Relaxed structures: Zn2SiO4

In Zn2SiO4, every Si atom was replaced by Ge or Sn. Each began in the structure of Zn2SiO4, and the atoms and the lattice relaxed within its symmetry.

Zn2SiO4 (I-42d), relaxed in r2SCAN (our DFT code):
{"group": "I-42d", "cell": {"a": 7.012, "c": 6.442}, "sites": [["O", "16e", 0.0151, 0.193, 0.8579], ["Si", "4a", 0, 0, 0], ["Zn", "8d", 0.1562, 0.75, 0.625]]}

Zn2SiO4 (I-42d), relaxed in SOGGA11 (VASP):
{"group": "I-42d", "cell": {"a": 7.153, "c": 6.532}, "sites": [["O", "16e", 0.005, 0.1906, 0.859], ["Si", "4a", 0, 0, 0], ["Zn", "8d", 0.174, 0.75, 0.625]]}

Zn2SiO4 (I-42d), relaxed in LDA (SIESTA):
{"group": "I-42d", "cell": {"a": 6.896, "c": 6.384}, "sites": [["O", "16e", 0.0037, 0.2009, 0.8627], ["Si", "4a", 0, 0, 0], ["Zn", "8d", 0.1646, 0.75, 0.625]]}

Zn2GeO4 (I-42d), relaxed in r2SCAN (our DFT code):
{"group": "I-42d", "cell": {"a": 7.118, "c": 6.654}, "sites": [["Ge", "4a", 0, 0, 0], ["O", "16e", 0.0156, 0.2074, 0.857], ["Zn", "8d", 0.1492, 0.75, 0.625]]}

Zn2GeO4 (I-42d), relaxed in SOGGA11 (VASP):
{"group": "I-42d", "cell": {"a": 7.291, "c": 6.747}, "sites": [["Ge", "4a", 0, 0, 0], ["O", "16e", 0.0093, 0.2026, 0.8564], ["Zn", "8d", 0.165, 0.75, 0.625]]}

Zn2GeO4 (I-42d), relaxed in LDA (SIESTA):
{"group": "I-42d", "cell": {"a": 6.997, "c": 6.493}, "sites": [["Ge", "4a", 0, 0, 0], ["O", "16e", 0.0023, 0.7244, 0.3786], ["Zn", "8d", 0.1594, 0.75, 0.625]]}

Zn2SnO4 (I-42d), relaxed in SOGGA11 (VASP):
{"group": "I-42d", "cell": {"a": 7.521, "c": 6.972}, "sites": [["O", "16e", 0.0174, 0.2262, 0.8583], ["Sn", "4a", 0, 0, 0], ["Zn", "8d", 0.1434, 0.75, 0.625]]}

Zn2GeO4 (I-42d), held on the lattice of Zn2SiO4, relaxed in r2SCAN (our DFT code):
{"group": "I-42d", "cell": {"a": 7.013, "c": 6.441}, "sites": [["Ge", "4a", 0, 0, 0], ["O", "16e", 0.005, 0.2163, 0.8651], ["Zn", "8d", 0.1574, 0.75, 0.625]]}

Zn2GeO4 (I-42d), held on the lattice of Zn2SiO4, relaxed in SOGGA11 (VASP):
{"group": "I-42d", "cell": {"a": 7.151, "c": 6.536}, "sites": [["Ge", "4a", 0, 0, 0], ["O", "16e", 0.0048, 0.7112, 0.3871], ["Zn", "8d", 0.1802, 0.75, 0.625]]}

Zn2GeO4 (I-42d), held on the lattice of Zn2SiO4, relaxed in LDA (SIESTA):
{"group": "I-42d", "cell": {"a": 6.895, "c": 6.384}, "sites": [["Ge", "4a", 0, 0, 0], ["O", "16e", 0.0121, 0.7324, 0.37], ["Zn", "8d", 0.1639, 0.75, 0.625]]}
